Relaxed structures: TiCoSi

Hydrostatic pressure was applied to TiCoSi. The atoms and the lattice relaxed at each pressure.

TiCoSi (P4/nmm), relaxed in LDA (our DFT code):
{"group": "P4/nmm", "origin": 2, "cell": {"a": 3.554, "c": 5.996}, "sites": [["Co", "2a", 0.25, 0.75, 0], ["Si", "2c", 0.25, 0.25, 0.2355], ["Ti", "2c", 0.25, 0.25, 0.673]]}

TiCoSi (P4/nmm), relaxed in BEEF-vdW (VASP):
{"group": "P4/nmm", "origin": 2, "cell": {"a": 3.619, "c": 6.114}, "sites": [["Co", "2a", 0.25, 0.75, 0], ["Si", "2c", 0.25, 0.25, 0.2369], ["Ti", "2c", 0.25, 0.25, 0.6712]]}

TiCoSi (P4/nmm), relaxed in r2SCAN+rVV10 (VASP):
{"group": "P4/nmm", "origin": 2, "cell": {"a": 3.595, "c": 6.062}, "sites": [["Co", "2a", 0.25, 0.75, 0], ["Si", "2c", 0.25, 0.25, 0.233], ["Ti", "2c", 0.25, 0.25, 0.672]]}

TiCoSi (P4/nmm), at 5 GPa, relaxed in r2SCAN (our DFT code):
{"group": "P4/nmm", "origin": 2, "cell": {"a": 3.57, "c": 6.024}, "sites": [["Co", "2a", 0.25, 0.75, 0], ["Si", "2c", 0.25, 0.25, 0.2341], ["Ti", "2c", 0.25, 0.25, 0.6713]]}

TiCoSi (P4/nmm), at 5 GPa, relaxed in PBEsol (VASP):
{"group": "P4/nmm", "origin": 2, "cell": {"a": 3.551, "c": 6.005}, "sites": [["Co", "2a", 0.25, 0.75, 0], ["Si", "2c", 0.25, 0.25, 0.2365], ["Ti", "2c", 0.25, 0.25, 0.6712]]}

TiCoSi (P4/nmm), at 5 GPa, relaxed in LDA (our DFT code):
{"group": "P4/nmm", "origin": 2, "cell": {"a": 3.524, "c": 5.953}, "sites": [["Co", "2a", 0.25, 0.75, 0], ["Si", "2c", 0.25, 0.25, 0.2366], ["Ti", "2c", 0.25, 0.25, 0.6717]]}

TiCoSi (P4/nmm), at 5 GPa, relaxed in BEEF-vdW (VASP):
{"group": "P4/nmm", "origin": 2, "cell": {"a": 3.583, "c": 6.066}, "sites": [["Co", "2a", 0.25, 0.75, 0], ["Si", "2c", 0.25, 0.25, 0.2379], ["Ti", "2c", 0.25, 0.25, 0.6698]]}

TiCoSi (P4/nmm), at 5 GPa, relaxed in r2SCAN+rVV10 (VASP):
{"group": "P4/nmm", "origin": 2, "cell": {"a": 3.563, "c": 6.017}, "sites": [["Co", "2a", 0.25, 0.75, 0], ["Si", "2c", 0.25, 0.25, 0.2341], ["Ti", "2c", 0.25, 0.25, 0.6707]]}

TiCoSi (P4/nmm), at 5 GPa, relaxed in HSE06 (our DFT code):
{"group": "P4/nmm", "origin": 2, "cell": {"a": 3.561, "c": 5.987}, "sites": [["Co", "2a", 0.25, 0.75, 0], ["Si", "2c", 0.25, 0.25, 0.232], ["Ti", "2c", 0.25, 0.25, 0.6721]]}

TiCoSi (P4/nmm), at 10 GPa, relaxed in r2SCAN (our DFT code):
{"group": "P4/nmm", "origin": 2, "cell": {"a": 3.54, "c": 5.985}, "sites": [["Co", "2a", 0.25, 0.75, 0], ["Si", "2c", 0.25, 0.25, 0.235], ["Ti", "2c", 0.25, 0.25, 0.6701]]}

TiCoSi (P4/nmm), at 10 GPa, relaxed in PBEsol (VASP):
{"group": "P4/nmm", "origin": 2, "cell": {"a": 3.522, "c": 5.965}, "sites": [["Co", "2a", 0.25, 0.75, 0], ["Si", "2c", 0.25, 0.25, 0.2376], ["Ti", "2c", 0.25, 0.25, 0.6701]]}

TiCoSi (P4/nmm), at 10 GPa, relaxed in LDA (our DFT code):
{"group": "P4/nmm", "origin": 2, "cell": {"a": 3.496, "c": 5.916}, "sites": [["Co", "2a", 0.25, 0.75, 0], ["Si", "2c", 0.25, 0.25, 0.2377], ["Ti", "2c", 0.25, 0.25, 0.6707]]}

TiCoSi (P4/nmm), at 10 GPa, relaxed in BEEF-vdW (VASP):
{"group": "P4/nmm", "origin": 2, "cell": {"a": 3.552, "c": 6.023}, "sites": [["Co", "2a", 0.25, 0.75, 0], ["Si", "2c", 0.25, 0.25, 0.2389], ["Ti", "2c", 0.25, 0.25, 0.6689]]}

TiCoSi (P4/nmm), at 10 GPa, relaxed in r2SCAN+rVV10 (VASP):
{"group": "P4/nmm", "origin": 2, "cell": {"a": 3.535, "c": 5.977}, "sites": [["Co", "2a", 0.25, 0.75, 0], ["Si", "2c", 0.25, 0.25, 0.2351], ["Ti", "2c", 0.25, 0.25, 0.6697]]}

TiCoSi (P4/nmm), at 10 GPa, relaxed in HSE06 (our DFT code):
{"group": "P4/nmm", "origin": 2, "cell": {"a": 3.533, "c": 5.946}, "sites": [["Co", "2a", 0.25, 0.75, 0], ["Si", "2c", 0.25, 0.25, 0.233], ["Ti", "2c", 0.25, 0.25, 0.6712]]}

TiCoSi (P4/nmm), at 15 GPa, relaxed in r2SCAN (our DFT code):
{"group": "P4/nmm", "origin": 2, "cell": {"a": 3.514, "c": 5.946}, "sites": [["Co", "2a", 0.25, 0.75, 0], ["Si", "2c", 0.25, 0.25, 0.236], ["Ti", "2c", 0.25, 0.25, 0.6693]]}

TiCoSi (P4/nmm), at 15 GPa, relaxed in PBEsol (VASP):
{"group": "P4/nmm", "origin": 2, "cell": {"a": 3.495, "c": 5.931}, "sites": [["Co", "2a", 0.25, 0.75, 0], ["Si", "2c", 0.25, 0.25, 0.2385], ["Ti", "2c", 0.25, 0.25, 0.6691]]}

TiCoSi (P4/nmm), at 15 GPa, relaxed in LDA (our DFT code):
{"group": "P4/nmm", "origin": 2, "cell": {"a": 3.471, "c": 5.882}, "sites": [["Co", "2a", 0.25, 0.75, 0], ["Si", "2c", 0.25, 0.25, 0.2386], ["Ti", "2c", 0.25, 0.25, 0.6697]]}

TiCoSi (P4/nmm), at 15 GPa, relaxed in BEEF-vdW (VASP):
{"group": "P4/nmm", "origin": 2, "cell": {"a": 3.523, "c": 5.985}, "sites": [["Co", "2a", 0.25, 0.75, 0], ["Si", "2c", 0.25, 0.25, 0.2397], ["Ti", "2c", 0.25, 0.25, 0.6679]]}

TiCoSi (P4/nmm), at 15 GPa, relaxed in r2SCAN+rVV10 (VASP):
{"group": "P4/nmm", "origin": 2, "cell": {"a": 3.509, "c": 5.941}, "sites": [["Co", "2a", 0.25, 0.75, 0], ["Si", "2c", 0.25, 0.25, 0.236], ["Ti", "2c", 0.25, 0.25, 0.6688]]}

TiCoSi (P4/nmm), at 15 GPa, relaxed in HSE06 (our DFT code):
{"group": "P4/nmm", "origin": 2, "cell": {"a": 3.507, "c": 5.91}, "sites": [["Co", "2a", 0.25, 0.75, 0], ["Si", "2c", 0.25, 0.25, 0.2339], ["Ti", "2c", 0.25, 0.25, 0.6704]]}
